Crystal record: Co3PdAg5Sn3 (P3m1)

This crystal was built from Ni4Cu5Sn3 (P3m1; itself made from Cu3Sn by substitution) by replacing Cu by Ag, then replacing Ni by Co, then replacing 25% of the Co by Pd in an ordered pattern.

Method
We optimised the atoms and lattice with plane-wave PBEsol in VASP, keeping the symmetry. For comparison we relaxed it with the machine-learned potential MACE-MPA-0.

Computing times, on virtual CPUs of a shared server
Method | k-points | One run
PBEsol (VASP) | 8×8×3 | 2.7 min on 8 CPUs
MACE-MPA-0 | n/a | under 1 s on 1 CPU
One run is the wall time to compute the 12-atom cell from scratch, at fixed geometry with those k-points, plus any analysis of its bands, orbitals and charges, which differs between methods.

A machine-learned potential finds that this structure, once disturbed, distorts and gains at least 21 meV per atom. The density of states is a broadened average over interpolated bands, and can be 20% or more from the value at the Fermi level itself. The spins were started parallel, and another order may lie lower.

Structure
The crystal is trigonal (P3m1). Its primitive cell in POSCAR format:
Co3PdAg5Sn3
1.0
4.4521 0 0
-2.226 3.8556 0
0 0 11.2218
Pd Co Ag Sn
1 3 5 3
Direct
0.6667 0.3333 0.3917
0.3333 0.6667 0.5932
0.6667 0.3333 0.1464
0.3333 0.6667 0.113
0.3333 0.6667 0.8391
0 0 0.7513
0.6667 0.3333 0.9091
0 0 0.5031
0 0 0.2508
0 0 0.0153
0.6667 0.3333 0.6378
0.3333 0.6667 0.3491

Stability
At 0 K, MACE-MPA-0 finds a vibration that is very soft or unstable. In PBEsol it is unstable against its elements.

Properties
Property | Method and value
Formation energy (eV/atom) | PBEsol gives 0.090, MACE-MPA-0 gives 0.102
Spin moment per atom (μB) | PBEsol gives 0.32
Volume per atom (Å³) | PBEsol gives 16.05, MACE-MPA-0 gives 16.96
Bulk modulus (GPa) | MACE-MPA-0 gives 93
Density of states within 0.4 eV of E_F (states/eV per atom) | PBEsol gives 0.74

It has no band gap in PBEsol, and the states at the Fermi level are mainly Co d.